Relaxed structures: ZrTi3Si8

One point defect at a time was put into ZrTi3Si8: Ti vacancy (site 1 of 2); Si-on-Ti antisite (site 1 of 2). The perfect cell has 24 atoms. Its lattice was held, and the atoms relaxed.

A neutral Ti vacancy (site 1 of 2) in ZrTi3Si8 (Cm), 24-atom cell, relaxed in PBEsol (VASP):
23
Lattice="7.1216 -0.0003 0 0 0 -7.1735 -1.7806 6.8457 3.5868" pbc="T T T"
Si 1.676 0.786 -6.189
Si 5.426 0.772 -6.221
Zr 3.561 1.387 -4.483
Si 5.361 3.449 -4.483
Si 1.776 3.484 -4.483
Si 1.676 0.786 -2.778
Si 0.005 3.406 -2.752
Si 5.426 0.772 -2.746
Si 3.558 3.456 -2.666
Ti 1.774 5.429 -2.68
Ti 5.346 5.431 -2.731
Zr 0.001 1.412 -0.897
Ti 3.565 1.379 -0.897
Si 1.799 3.476 -0.897
Si 5.332 3.483 -0.897
Si -0.041 5.948 -0.897
Si 3.604 5.997 -0.897
Si 3.558 3.456 0.873
Ti 1.774 5.429 0.887
Ti 5.346 5.431 0.937
Si 0.005 3.406 0.958
Si 3.518 6.032 2.69
Si 0.046 6.101 2.69

A neutral Si-on-Ti antisite (site 1 of 2) in ZrTi3Si8 (Cm), 24-atom cell, relaxed in PBEsol (VASP):
24
Lattice="7.1216 -0.0003 0 0 0 -7.1735 -1.7806 6.8457 3.5868" pbc="T T T"
Si 5.361 0.643 -6.291
Si 1.725 0.789 -6.198
Zr 3.621 1.407 -4.483
Si -0.298 1.669 -4.483
Si 1.804 3.463 -4.483
Si 5.303 3.58 -4.483
Si 1.725 0.789 -2.769
Si 5.361 0.643 -2.676
Si 0.019 3.492 -2.683
Si 3.574 3.452 -2.655
Ti 1.795 5.416 -2.682
Ti 5.375 5.437 -2.71
Zr 0.007 1.41 -0.897
Ti 3.582 1.389 -0.897
Si 1.819 3.452 -0.897
Si 5.333 3.46 -0.897
Si 3.602 5.883 -0.897
Si 0.003 5.971 -0.897
Si 0.019 3.492 0.89
Si 3.574 3.452 0.861
Ti 1.795 5.416 0.889
Ti 5.375 5.437 0.917
Si 3.546 5.899 2.69
Si 0.07 6.104 2.69
